Relaxed structures: CuInTe2

Superlattices of CuInTe2 and AgInTe2 were built with (001) interfaces. Each has n planes of Cu and then n of Ag, and n was varied. Indices refer to the conventional cell of the ordered crystal (Pmn21). Each stands free: its atoms and lattice relaxed, so the two kinds of layer share one in-plane lattice. The two pure crystals are given unstrained, in the same structure.

CuInTe2 (Pmn21), relaxed in r2SCAN+rVV10 (our DFT code):
{"group": "Pmn2_1", "cell": {"a": 4.399, "b": 8.812, "c": 6.173}, "sites": [["Cu", "2a", 0, 0.1092, 0.0001], ["In", "2a", 0, 0.646, 0.9658], ["Te", "2a", 0, 0.3547, 0.7624], ["Te", "2a", 0, 0.8999, 0.7106]]}

CuInTe2 (Pmn21), relaxed in HSE06 (our DFT code):
{"group": "Pmn2_1", "cell": {"a": 4.453, "b": 8.865, "c": 6.231}, "sites": [["Cu", "2a", 0, 0.1092, 0.0031], ["In", "2a", 0, 0.6443, 0.9654], ["Te", "2a", 0, 0.3578, 0.7556], ["Te", "2a", 0, 0.896, 0.7148]]}

CuInTe2 (Pmn21), relaxed in optB88-vdW (CP2K):
{"group": "Pmn2_1", "cell": {"a": 4.513, "b": 9.045, "c": 6.322}, "sites": [["Cu", "2a", 0, 0.1053, 0.0028], ["In", "2a", 0, 0.6416, 0.9641], ["Te", "2a", 0, 0.3522, 0.7596], ["Te", "2a", 0, 0.8973, 0.7124]]}

CuAgIn2Te4 (Pm), 1 + 1 superlattice, relaxed in PBEsol (our DFT code):
{"group": "Pm", "cell": {"a": 6.295, "b": 4.477, "c": 8.918, "beta": 90.0}, "sites": [["Ag", "1a", 0.0016, 0, 0.1084], ["Cu", "1b", 0.4961, 0.5, 0.8805], ["In", "1a", 0.033, 0, 0.6461], ["In", "1b", 0.5348, 0.5, 0.3636], ["Te", "1a", 0.2502, 0, 0.3662], ["Te", "1a", 0.3025, 0, 0.887], ["Te", "1b", 0.7463, 0.5, 0.6486], ["Te", "1b", 0.7576, 0.5, 0.0995]]}

CuAgIn2Te4 (Pm), 1 + 1 superlattice, relaxed in r2SCAN+rVV10 (our DFT code):
{"group": "Pm", "cell": {"a": 6.325, "b": 4.489, "c": 8.951, "beta": 90.01}, "sites": [["Ag", "1a", 0.0017, 0, 0.1076], ["Cu", "1b", 0.496, 0.5, 0.8801], ["In", "1a", 0.0332, 0, 0.6466], ["In", "1b", 0.5345, 0.5, 0.3639], ["Te", "1a", 0.252, 0, 0.3687], ["Te", "1a", 0.302, 0, 0.8849], ["Te", "1b", 0.7486, 0.5, 0.6463], ["Te", "1b", 0.7542, 0.5, 0.1017]]}

CuAgIn2Te4 (Pm), 1 + 1 superlattice, relaxed in HSE06 (our DFT code):
{"group": "Pm", "cell": {"a": 6.369, "b": 4.537, "c": 9.021, "beta": 90.01}, "sites": [["Ag", "1a", 0.9996, 0, 0.1086], ["Cu", "1b", 0.4918, 0.5, 0.8817], ["In", "1a", 0.0348, 0, 0.644], ["In", "1b", 0.5356, 0.5, 0.3649], ["Te", "1a", 0.2577, 0, 0.3703], ["Te", "1a", 0.2963, 0, 0.8822], ["Te", "1b", 0.7523, 0.5, 0.1055], ["Te", "1b", 0.7542, 0.5, 0.6427]]}

CuAgIn2Te4 (Pm), 1 + 1 superlattice, relaxed in optB88-vdW (CP2K):
{"group": "Pm", "cell": {"a": 6.465, "b": 4.605, "c": 9.178, "beta": 90.07}, "sites": [["Ag", "1a", 0.9998, 0, 0.1058], ["Cu", "1b", 0.4941, 0.5, 0.883], ["In", "1a", 0.0346, 0, 0.6431], ["In", "1b", 0.5352, 0.5, 0.3666], ["Te", "1a", 0.2538, 0, 0.367], ["Te", "1a", 0.3004, 0, 0.8832], ["Te", "1b", 0.7508, 0.5, 0.6476], ["Te", "1b", 0.7535, 0.5, 0.1038]]}

CuAgIn2Te4 (Pm), 2 + 2 superlattice, relaxed in r2SCAN (our DFT code):
{"group": "Pm", "cell": {"a": 9.007, "b": 4.521, "c": 12.728, "beta": 90.22}, "sites": [["Ag", "1a", 0.108, 0, 0.5062], ["Ag", "1b", 0.8808, 0.5, 0.2424], ["Cu", "1a", 0.1153, 0, 0.9911], ["Cu", "1b", 0.8888, 0.5, 0.7565], ["In", "1a", 0.6361, 0, 0.0118], ["In", "1a", 0.6467, 0, 0.5232], ["In", "1b", 0.3596, 0.5, 0.7698], ["In", "1b", 0.3599, 0.5, 0.263], ["Te", "1a", 0.3553, 0, 0.119], ["Te", "1a", 0.3687, 0, 0.6312], ["Te", "1a", 0.8878, 0, 0.6569], ["Te", "1a", 0.8962, 0, 0.1217], ["Te", "1b", 0.1072, 0.5, 0.8914], ["Te", "1b", 0.1127, 0.5, 0.3848], ["Te", "1b", 0.635, 0.5, 0.3811], ["Te", "1b", 0.6422, 0.5, 0.8721]]}

CuAgIn2Te4 (Pm), 2 + 2 superlattice, relaxed in PBEsol (our DFT code):
{"group": "Pm", "cell": {"a": 8.919, "b": 4.481, "c": 12.583, "beta": 90.14}, "sites": [["Ag", "1a", 0.1105, 0, 0.5063], ["Ag", "1b", 0.8793, 0.5, 0.2425], ["Cu", "1a", 0.1161, 0, 0.9919], ["Cu", "1b", 0.8892, 0.5, 0.7565], ["In", "1a", 0.6353, 0, 0.012], ["In", "1a", 0.6484, 0, 0.5226], ["In", "1b", 0.358, 0.5, 0.2632], ["In", "1b", 0.3601, 0.5, 0.7697], ["Te", "1a", 0.3514, 0, 0.1178], ["Te", "1a", 0.3674, 0, 0.6295], ["Te", "1a", 0.8916, 0, 0.6577], ["Te", "1a", 0.8979, 0, 0.1234], ["Te", "1b", 0.1051, 0.5, 0.8928], ["Te", "1b", 0.1078, 0.5, 0.3865], ["Te", "1b", 0.6364, 0.5, 0.379], ["Te", "1b", 0.6455, 0.5, 0.8707]]}

CuAgIn2Te4 (Pm), 2 + 2 superlattice, relaxed in HSE06 (our DFT code):
{"group": "Pm", "cell": {"a": 9.028, "b": 4.541, "c": 12.736, "beta": 90.16}, "sites": [["Ag", "1a", 0.1091, 0, 0.5048], ["Ag", "1b", 0.881, 0.5, 0.2426], ["Cu", "1a", 0.1145, 0, 0.9895], ["Cu", "1b", 0.8888, 0.5, 0.7536], ["In", "1a", 0.6368, 0, 0.0126], ["In", "1a", 0.643, 0, 0.5236], ["In", "1b", 0.3602, 0.5, 0.7705], ["In", "1b", 0.3622, 0.5, 0.264], ["Te", "1a", 0.3603, 0, 0.1222], ["Te", "1a", 0.3685, 0, 0.6332], ["Te", "1a", 0.8844, 0, 0.6532], ["Te", "1a", 0.8942, 0, 0.1219], ["Te", "1b", 0.1091, 0.5, 0.8896], ["Te", "1b", 0.1153, 0.5, 0.3836], ["Te", "1b", 0.6335, 0.5, 0.3831], ["Te", "1b", 0.6391, 0.5, 0.8743]]}

CuAgIn2Te4 (Pm), 2 + 2 superlattice, relaxed in optB88-vdW (CP2K):
{"group": "Pm", "cell": {"a": 9.177, "b": 4.608, "c": 12.931, "beta": 90.19}, "sites": [["Ag", "1a", 0.1075, 0, 0.5033], ["Ag", "1b", 0.8787, 0.5, 0.2417], ["Cu", "1a", 0.1145, 0, 0.9954], ["Cu", "1b", 0.8951, 0.5, 0.7554], ["In", "1a", 0.6331, 0, 0.0098], ["In", "1a", 0.6453, 0, 0.5244], ["In", "1b", 0.3602, 0.5, 0.7698], ["In", "1b", 0.3624, 0.5, 0.2634], ["Te", "1a", 0.3552, 0, 0.1201], ["Te", "1a", 0.3663, 0, 0.631], ["Te", "1a", 0.8895, 0, 0.6565], ["Te", "1a", 0.8923, 0, 0.1219], ["Te", "1b", 0.1087, 0.5, 0.8938], ["Te", "1b", 0.1118, 0.5, 0.3828], ["Te", "1b", 0.6356, 0.5, 0.3825], ["Te", "1b", 0.6438, 0.5, 0.8703]]}

AgInTe2 (Pmn21), relaxed in r2SCAN+rVV10 (our DFT code):
{"group": "Pmn2_1", "cell": {"a": 4.604, "b": 9.113, "c": 6.422}, "sites": [["Ag", "2a", 0, 0.1209, 0.0051], ["In", "2a", 0, 0.6358, 0.9642], ["Te", "2a", 0, 0.3679, 0.736], ["Te", "2a", 0, 0.885, 0.7336]]}

AgInTe2 (Pmn21), relaxed in HSE06 (our DFT code):
{"group": "Pmn2_1", "cell": {"a": 4.632, "b": 9.203, "c": 6.48}, "sites": [["Ag", "2a", 0, 0.1196, 0.0057], ["In", "2a", 0, 0.6345, 0.9635], ["Te", "2a", 0, 0.3703, 0.7329], ["Te", "2a", 0, 0.8818, 0.7368]]}

AgInTe2 (Pmn21), relaxed in optB88-vdW (CP2K):
{"group": "Pmn2_1", "cell": {"a": 4.72, "b": 9.318, "c": 6.57}, "sites": [["Ag", "2a", 0, 0.119, 0.0073], ["In", "2a", 0, 0.6336, 0.9631], ["Te", "2a", 0, 0.3665, 0.7341], ["Te", "2a", 0, 0.8839, 0.7343]]}
